Relaxed structures: Rb5NaO2Te

In Rb5NaO2Te, a fraction x of the O atoms was replaced by S. Every composition used one cell of 9 atoms with 2 of these sites, and the atoms and the lattice relaxed.

Rb5NaO2Te (P4/mmm), relaxed in LDA (VASP):
{"group": "P4/mmm", "cell": {"a": 5.407, "c": 10.1}, "sites": [["Na", "1b", 0, 0, 0.5], ["O", "2g", 0, 0, 0.2883], ["Rb", "1a", 0, 0, 0], ["Rb", "4i", 0, 0.5, 0.2388], ["Te", "1c", 0.5, 0.5, 0]]}

Rb5NaO2Te (P4/mmm), relaxed in LAK (VASP):
{"group": "P4/mmm", "cell": {"a": 5.601, "c": 10.396}, "sites": [["Na", "1b", 0, 0, 0.5], ["O", "2g", 0, 0, 0.2913], ["Rb", "1a", 0, 0, 0], ["Rb", "4i", 0, 0.5, 0.2413], ["Te", "1c", 0.5, 0.5, 0]]}

Rb5NaO2Te (P4/mmm), relaxed in TM (VASP):
{"group": "P4/mmm", "cell": {"a": 5.55, "c": 10.299}, "sites": [["Na", "1b", 0, 0, 0.5], ["O", "2g", 0, 0, 0.2881], ["Rb", "1a", 0, 0, 0], ["Rb", "4i", 0, 0.5, 0.2398], ["Te", "1c", 0.5, 0.5, 0]]}

Rb5NaSOTe (P4mm), relaxed in PBEsol (our DFT code):
{"group": "P4mm", "cell": {"a": 5.773, "c": 11.059}, "sites": [["Na", "1a", 0, 0, 0.5427], ["O", "1a", 0, 0, 0.7377], ["Rb", "1a", 0, 0, 0.9756], ["Rb", "2c", 0, 0.5, 0.2079], ["Rb", "2c", 0, 0.5, 0.7668], ["S", "1a", 0, 0, 0.3107], ["Te", "1b", 0.5, 0.5, 0.9839]]}

Rb5NaSOTe (P4mm), relaxed in LDA (VASP):
{"group": "P4mm", "cell": {"a": 5.645, "c": 10.916}, "sites": [["Na", "1a", 0, 0, 0.5438], ["O", "1a", 0, 0, 0.7389], ["Rb", "1a", 0, 0, 0.9768], ["Rb", "2c", 0, 0.5, 0.205], ["Rb", "2c", 0, 0.5, 0.7673], ["S", "1a", 0, 0, 0.3123], ["Te", "1b", 0.5, 0.5, 0.9837]]}

Rb5NaSOTe (P4mm), relaxed in LAK (VASP):
{"group": "P4mm", "cell": {"a": 5.865, "c": 11.126}, "sites": [["Na", "1a", 0, 0, 0.5426], ["O", "1a", 0, 0, 0.736], ["Rb", "1a", 0, 0, 0.9774], ["Rb", "2c", 0, 0.5, 0.2089], ["Rb", "2c", 0, 0.5, 0.7647], ["S", "1a", 0, 0, 0.3121], ["Te", "1b", 0.5, 0.5, 0.9848]]}

Rb5NaSOTe (P4mm), relaxed in TM (VASP):
{"group": "P4mm", "cell": {"a": 5.788, "c": 11.132}, "sites": [["Na", "1a", 0, 0, 0.543], ["O", "1a", 0, 0, 0.7379], ["Rb", "1a", 0, 0, 0.9779], ["Rb", "2c", 0, 0.5, 0.2062], ["Rb", "2c", 0, 0.5, 0.7663], ["S", "1a", 0, 0, 0.312], ["Te", "1b", 0.5, 0.5, 0.9842]]}

Rb5NaSOTe (P4mm), relaxed in HISS (our DFT code):
{"group": "P4mm", "cell": {"a": 5.814, "c": 11.137}, "sites": [["Na", "1a", 0, 0, 0.5438], ["O", "1a", 0, 0, 0.7358], ["Rb", "1a", 0, 0, 0.9731], ["Rb", "2c", 0, 0.5, 0.2094], ["Rb", "2c", 0, 0.5, 0.7656], ["S", "1a", 0, 0, 0.3136], ["Te", "1b", 0.5, 0.5, 0.9838]]}

Rb5NaS2Te (P4/mmm), relaxed in PBEsol (our DFT code):
{"group": "P4/mmm", "cell": {"a": 6.101, "c": 11.666}, "sites": [["Na", "1b", 0, 0, 0.5], ["Rb", "1a", 0, 0, 0], ["Rb", "4i", 0, 0.5, 0.2067], ["S", "2g", 0, 0, 0.2787], ["Te", "1c", 0.5, 0.5, 0]]}

Rb5NaS2Te (P4/mmm), relaxed in r2SCAN (our DFT code):
{"group": "P4/mmm", "cell": {"a": 6.177, "c": 11.774}, "sites": [["Na", "1b", 0, 0, 0.5], ["Rb", "1a", 0, 0, 0], ["Rb", "4i", 0, 0.5, 0.2073], ["S", "2g", 0, 0, 0.2801], ["Te", "1c", 0.5, 0.5, 0]]}

Rb5NaS2Te (P4/mmm), relaxed in LDA (VASP):
{"group": "P4/mmm", "cell": {"a": 5.983, "c": 11.51}, "sites": [["Na", "1b", 0, 0, 0.5], ["Rb", "1a", 0, 0, 0], ["Rb", "4i", 0, 0.5, 0.2039], ["S", "2g", 0, 0, 0.2786], ["Te", "1c", 0.5, 0.5, 0]]}

Rb5NaS2Te (P4/mmm), relaxed in LAK (VASP):
{"group": "P4/mmm", "cell": {"a": 6.193, "c": 11.732}, "sites": [["Na", "1b", 0, 0, 0.5], ["Rb", "1a", 0, 0, 0], ["Rb", "4i", 0, 0.5, 0.2084], ["S", "2g", 0, 0, 0.2802], ["Te", "1c", 0.5, 0.5, 0]]}

Rb5NaS2Te (P4/mmm), relaxed in TM (VASP):
{"group": "P4/mmm", "cell": {"a": 6.122, "c": 11.705}, "sites": [["Na", "1b", 0, 0, 0.5], ["Rb", "1a", 0, 0, 0], ["Rb", "4i", 0, 0.5, 0.2053], ["S", "2g", 0, 0, 0.2795], ["Te", "1c", 0.5, 0.5, 0]]}

Rb5NaS2Te (P4/mmm), relaxed in HISS (our DFT code):
{"group": "P4/mmm", "cell": {"a": 6.162, "c": 11.731}, "sites": [["Na", "1b", 0, 0, 0.5], ["Rb", "1a", 0, 0, 0], ["Rb", "4i", 0, 0.5, 0.2083], ["S", "2g", 0, 0, 0.2799], ["Te", "1c", 0.5, 0.5, 0]]}
